Crystal record: Ti3Cu (Immm)

This crystal was built from Ti3Fe (Immm) by replacing Fe by Cu.

r2SCAN: meta-GGA DFT, gave the structure
HSE06: hybrid DFT, relaxed for itself
PBEsol: plane-wave DFT, relaxed for itself
PET-OMat-S: machine-learned potential, relaxed for itself

Computing times, on virtual CPUs of a shared AMD EPYC server
Method | k-points | One run
r2SCAN | 13×13×13 | 68 s on 1 CPU
PBEsol | 13×13×13 | 51 s on 1 CPU
r2SCAN (second run) | 13×13×13 | 43 s on 1 CPU
HSE06 | 11×11×11 | 32 s on 8 CPUs
PET-OMat-S | n/a | under 1 s on 1 CPU
PBEsol+DMFT (w2dynamics) | 12×12×12 | not given
One run is the wall time to compute the 4-atom cell from scratch, at fixed geometry with those k-points, plus any analysis of its bands, orbitals and charges, which differs between methods. DMFT's k-points and times are for primitive cells, which can have fewer atoms, and one run covers its bands and all the iterations of its loop.

A machine-learned potential finds that this structure, once disturbed, distorts and gains at least 27 meV per atom. HSE06 tends to make a metal's bands too wide and its moments too large, so a GGA is often nearer to measurement. The density of states is a broadened average over interpolated bands, and can be 20% or more from the value at the Fermi level itself.

The crystal is orthorhombic (Immm). Its primitive cell in JSON:
{"lattice_angstrom": [[-3.1895, 0.0, 0.0], [0.0, 4.3306, 0.0], [1.5947, -2.1653, -4.5139]], "species": ["Ti", "Ti", "Ti", "Cu"], "fractional": [[0.0, 0.0, 0.0], [0.2388, 0.7388, 0.4776], [0.7612, 0.2612, 0.5224], [0.5, 0.5, 0.0]]}

Property | r2SCAN | HSE06 | PBEsol | PET-OMat-S
Formation energy (eV/atom) | 0.028 | 0.101 | 0.005 | 0.003
Volume per atom (Å³) | 15.59 | 15.80 | 15.14 | 15.79
Bulk modulus (GPa) | n/a | n/a | 128 | 106
Density of states at E_F (states/eV per atom) | 1.54 | 1.09 | 1.50 | n/a
Shear modulus (GPa) | n/a | n/a | 29 | 26
Debye temperature from elasticity (K) | n/a | n/a | 308 | 291
Highest phonon at Γ (cm⁻¹) | 296 | 299 | 291 | 274

It has no band gap in r2SCAN, and the states at the Fermi level are mainly Ti d. It has none in HSE06 either. Dynamical mean-field theory (PBEsol+DMFT in w2dynamics; U = 3.7 eV and J = 0.57 eV on Ti d) describes the paramagnet at 600 K. Such results depend on U and J. The paramagnet is a Fermi liquid. It has a mass enhancement of 1.3 and no large unscreened d moment.

At 0 K, r2SCAN finds no imaginary vibration at the zone centre, though PET-OMat-S finds it unstable, with imaginary vibration in a supercell of 64 atoms (down to 48i cm⁻¹). In r2SCAN it is unstable against its elements.